Cubic Ca4PoTe3 from first principles

Ca4PoTe3 was built from CaPo (Fm-3m) by replacing 75% of the Po by Te in an ordered pattern.

How was it computed?
VASP relaxed the cell in HSE06, with PBE PAW potentials (Ca_sv, Te_GW, Po_d), a 450 eV cutoff, Gaussian smearing of 0.02 eV, 25% exact exchange screened at 0.2 1/Å, and energies, forces and stresses corrected to twice the k-points along each axis by r2SCAN's change. A copy was also relaxed with r2SCAN (VASP).

Computing times, on virtual CPUs of a shared AMD EPYC server
Method | k-points | One run
HSE06 (VASP) | 2×2×2 | 7 min on 1 CPU
r2SCAN (VASP) | 4×4×4 | 3.8 min on 1 CPU
One run is the wall time to compute the 8-atom cell from scratch, at fixed geometry with those k-points, plus any analysis of its bands, orbitals and charges, which differs between methods. Semilocal runs correct the energies, forces and stresses of HSE06 (VASP) for a coarse k-mesh, and a single run's time leaves them out.

Spin-orbit coupling is left out of the properties listed below, though the crystal holds Te. Spin-orbit coupling splits the 6p bands of Po by 2 eV or more, so the gaps, masses and densities of states of a method without it are rough. The HSE06 k-mesh is coarse, which can put its gap about 0.1 eV off.

Where are the atoms?
The crystal is cubic (Pm-3m). Its primitive cell in JSON:
{"lattice_angstrom": [[0.0, -6.4216, 0.0], [-6.4216, 0.0, 0.0], [0.0, 0.0, -6.4216]], "species": ["Ca", "Ca", "Ca", "Ca", "Te", "Te", "Te", "Po"], "fractional": [[0.0, 0.0, 0.0], [0.0, 0.5, 0.5], [0.5, 0.0, 0.5], [0.5, 0.5, 0.0], [0.5, 0.5, 0.5], [0.5, 0.0, 0.0], [0.0, 0.5, 0.0], [0.0, 0.0, 0.5]]}

What does the calculation predict?
Property | HSE06 | r2SCAN
Band gap (eV) | 2.28 | 1.92
Formation energy (eV/atom) | −1.773 | −1.849
Volume per atom (Å³) | 33.10 | 33.20
Bulk modulus (GPa) | 39 | 39

In HSE06 the gap is direct in this ordered cell; the valence edge is mainly Te p and Po p; the conduction edge is mainly Ca d. GAM in the program VASP disagrees on the formation energy, giving −1.170 eV/atom. PBEsol in the program VASP disagrees on the band gap, giving 1.31 eV.

What is known of its stability?
At 0 K, PBEsol in the program VASP finds no imaginary vibration at the zone centre. Its HSE06 energy of mixing from CaPo and CaTe in the Fm-3m structure is +4 meV/atom.